Relaxed structures: W2Zr3C5

In W2Zr3C5, every Zr atom was replaced by Nb or Ta. Each began in the structure of W2Zr3C5, and the atoms and the lattice relaxed within its symmetry.

W2Nb3C5 (R-3m), relaxed in PBEsol (VASP):
{"group": "R-3m", "cell": {"a": 3.116, "c": 38.175}, "sites": [["C", "3b", 0, 0, 0.5], ["C", "6c", 0, 0, 0.1022], ["C", "6c", 0, 0, 0.2993], ["Nb", "3a", 0, 0, 0], ["Nb", "6c", 0, 0, 0.4011], ["W", "6c", 0, 0, 0.2002]]}

W2Ta3C5 (R-3m), unstable to distortion according to a learned potential, relaxed in r2SCAN (VASP):
{"group": "R-3m", "cell": {"a": 3.131, "c": 38.36}, "sites": [["C", "3b", 0, 0, 0.5], ["C", "6c", 0, 0, 0.1017], ["C", "6c", 0, 0, 0.2992], ["Ta", "3a", 0, 0, 0], ["Ta", "6c", 0, 0, 0.4012], ["W", "6c", 0, 0, 0.2005]]}

W2Ta3C5 (R-3m), held on the lattice of W2Zr3C5, relaxed in r2SCAN (VASP):
{"group": "R-3m", "cell": {"a": 3.241, "c": 39.23}, "sites": [["C", "3b", 0, 0, 0.5], ["C", "6c", 0, 0, 0.1018], ["C", "6c", 0, 0, 0.2992], ["Ta", "3a", 0, 0, 0], ["Ta", "6c", 0, 0, 0.4016], ["W", "6c", 0, 0, 0.201]]}

W2Ta3C5 (R-3m), held on the lattice of W2Zr3C5, relaxed in PBEsol (VASP):
{"group": "R-3m", "cell": {"a": 3.213, "c": 39.045}, "sites": [["C", "3b", 0, 0, 0.5], ["C", "6c", 0, 0, 0.1019], ["C", "6c", 0, 0, 0.2992], ["Ta", "3a", 0, 0, 0], ["Ta", "6c", 0, 0, 0.4014], ["W", "6c", 0, 0, 0.2006]]}
